Relaxed structures: Ti5Ru4Al

In Ti5Ru4Al, every Ru atom was replaced by Ni, Cu, Mo or Pt. Each began in the structure of Ti5Ru4Al, and the atoms and the lattice relaxed within its symmetry.

Ti5Ru4Al (P4/mmm), relaxed in PBEsol:
{"group": "P4/mmm", "cell": {"a": 3.06, "c": 15.412}, "sites": [["Al", "1d", 0.5, 0.5, 0.5], ["Ru", "2h", 0.5, 0.5, 0.0984], ["Ru", "2h", 0.5, 0.5, 0.296], ["Ti", "1a", 0, 0, 0], ["Ti", "2g", 0, 0, 0.1962], ["Ti", "2g", 0, 0, 0.3901]]}

Ti5Ru4Al (P4/mmm), relaxed in r2SCAN+rVV10:
{"group": "P4/mmm", "cell": {"a": 3.075, "c": 15.43}, "sites": [["Al", "1d", 0.5, 0.5, 0.5], ["Ru", "2h", 0.5, 0.5, 0.0986], ["Ru", "2h", 0.5, 0.5, 0.2967], ["Ti", "1a", 0, 0, 0], ["Ti", "2g", 0, 0, 0.1966], ["Ti", "2g", 0, 0, 0.391]]}

Ti5Ru4Al (P4/mmm), relaxed in HSE06:
{"group": "P4/mmm", "cell": {"a": 3.069, "c": 15.433}, "sites": [["Al", "1d", 0.5, 0.5, 0.5], ["Ru", "2h", 0.5, 0.5, 0.0985], ["Ru", "2h", 0.5, 0.5, 0.2962], ["Ti", "1a", 0, 0, 0], ["Ti", "2g", 0, 0, 0.1966], ["Ti", "2g", 0, 0, 0.3907]]}

Ti5Ni4Al (P4/mmm), unstable to distortion according to a learned potential, relaxed in PBEsol:
{"group": "P4/mmm", "cell": {"a": 2.912, "c": 16.141}, "sites": [["Al", "1d", 0.5, 0.5, 0.5], ["Ni", "2h", 0.5, 0.5, 0.099], ["Ni", "2h", 0.5, 0.5, 0.2786], ["Ti", "1a", 0, 0, 0], ["Ti", "2g", 0, 0, 0.1893], ["Ti", "2g", 0, 0, 0.3805]]}

Ti5Ni4Al (P4/mmm), unstable to distortion according to a learned potential, relaxed in r2SCAN+rVV10:
{"group": "P4/mmm", "cell": {"a": 2.914, "c": 16.303}, "sites": [["Al", "1d", 0.5, 0.5, 0.5], ["Ni", "2h", 0.5, 0.5, 0.1004], ["Ni", "2h", 0.5, 0.5, 0.2769], ["Ti", "1a", 0, 0, 0], ["Ti", "2g", 0, 0, 0.1893], ["Ti", "2g", 0, 0, 0.3803]]}

Ti5Cu4Al (P4/mmm), relaxed in PBEsol:
{"group": "P4/mmm", "cell": {"a": 2.766, "c": 18.515}, "sites": [["Al", "1d", 0.5, 0.5, 0.5], ["Cu", "2h", 0.5, 0.5, 0.0979], ["Cu", "2h", 0.5, 0.5, 0.2937], ["Ti", "1a", 0, 0, 0], ["Ti", "2g", 0, 0, 0.1961], ["Ti", "2g", 0, 0, 0.3914]]}

Ti5Cu4Al (P4/mmm), relaxed in r2SCAN+rVV10:
{"group": "P4/mmm", "cell": {"a": 2.794, "c": 18.39}, "sites": [["Al", "1d", 0.5, 0.5, 0.5], ["Cu", "2h", 0.5, 0.5, 0.0975], ["Cu", "2h", 0.5, 0.5, 0.2927], ["Ti", "1a", 0, 0, 0], ["Ti", "2g", 0, 0, 0.1953], ["Ti", "2g", 0, 0, 0.391]]}

Ti5Mo4Al (P4/mmm), relaxed in PBEsol:
{"group": "P4/mmm", "cell": {"a": 3.167, "c": 15.415}, "sites": [["Al", "1d", 0.5, 0.5, 0.5], ["Mo", "2h", 0.5, 0.5, 0.0991], ["Mo", "2h", 0.5, 0.5, 0.3023], ["Ti", "1a", 0, 0, 0], ["Ti", "2g", 0, 0, 0.2015], ["Ti", "2g", 0, 0, 0.3933]]}

Ti5Mo4Al (P4/mmm), relaxed in r2SCAN+rVV10:
{"group": "P4/mmm", "cell": {"a": 3.19, "c": 15.465}, "sites": [["Al", "1d", 0.5, 0.5, 0.5], ["Mo", "2h", 0.5, 0.5, 0.0988], ["Mo", "2h", 0.5, 0.5, 0.3028], ["Ti", "1a", 0, 0, 0], ["Ti", "2g", 0, 0, 0.2015], ["Ti", "2g", 0, 0, 0.3934]]}

Ti5Pt4Al (P4/mmm), unstable to distortion according to a learned potential, relaxed in PBEsol:
{"group": "P4/mmm", "cell": {"a": 3.349, "c": 13.762}, "sites": [["Al", "1d", 0.5, 0.5, 0.5], ["Pt", "2h", 0.5, 0.5, 0.0998], ["Pt", "2h", 0.5, 0.5, 0.3015], ["Ti", "1a", 0, 0, 0], ["Ti", "2g", 0, 0, 0.197], ["Ti", "2g", 0, 0, 0.3957]]}

Ti5Pt4Al (P4/mmm), unstable to distortion according to a learned potential, relaxed in r2SCAN+rVV10:
{"group": "P4/mmm", "cell": {"a": 3.362, "c": 13.796}, "sites": [["Al", "1d", 0.5, 0.5, 0.5], ["Pt", "2h", 0.5, 0.5, 0.0998], ["Pt", "2h", 0.5, 0.5, 0.3018], ["Ti", "1a", 0, 0, 0], ["Ti", "2g", 0, 0, 0.1968], ["Ti", "2g", 0, 0, 0.3958]]}

Ti5Pt4Al (P4/mmm), unstable to distortion according to a learned potential, relaxed in HSE06:
{"group": "P4/mmm", "cell": {"a": 3.374, "c": 13.754}, "sites": [["Al", "1d", 0.5, 0.5, 0.5], ["Pt", "2h", 0.5, 0.5, 0.0994], ["Pt", "2h", 0.5, 0.5, 0.3016], ["Ti", "1a", 0, 0, 0], ["Ti", "2g", 0, 0, 0.1981], ["Ti", "2g", 0, 0, 0.3964]]}

Ti5Cu4Al (P4/mmm), held on the lattice of Ti5Ru4Al, spin-polarized, relaxed in r2SCAN:
{"group": "P4/mmm", "cell": {"a": 3.083, "c": 15.465}, "sites": [["Al", "1d", 0.5, 0.5, 0.5], ["Cu", "2h", 0.5, 0.5, 0.0966], ["Cu", "2h", 0.5, 0.5, 0.2917], ["Ti", "1a", 0, 0, 0], ["Ti", "2g", 0, 0, 0.1945], ["Ti", "2g", 0, 0, 0.3884]]}

Ti5Cu4Al (P4/mmm), held on the lattice of Ti5Ru4Al, spin-polarized, relaxed in PBEsol:
{"group": "P4/mmm", "cell": {"a": 3.06, "c": 15.412}, "sites": [["Al", "1d", 0.5, 0.5, 0.5], ["Cu", "2h", 0.5, 0.5, 0.0962], ["Cu", "2h", 0.5, 0.5, 0.2912], ["Ti", "1a", 0, 0, 0], ["Ti", "2g", 0, 0, 0.1939], ["Ti", "2g", 0, 0, 0.388]]}

Ti5Cu4Al (P4/mmm), held on the lattice of Ti5Ru4Al, spin-polarized, relaxed in r2SCAN+rVV10:
{"group": "P4/mmm", "cell": {"a": 3.075, "c": 15.431}, "sites": [["Al", "1d", 0.5, 0.5, 0.5], ["Cu", "2h", 0.5, 0.5, 0.0966], ["Cu", "2h", 0.5, 0.5, 0.2912], ["Ti", "1a", 0, 0, 0], ["Ti", "2g", 0, 0, 0.1943], ["Ti", "2g", 0, 0, 0.3882]]}
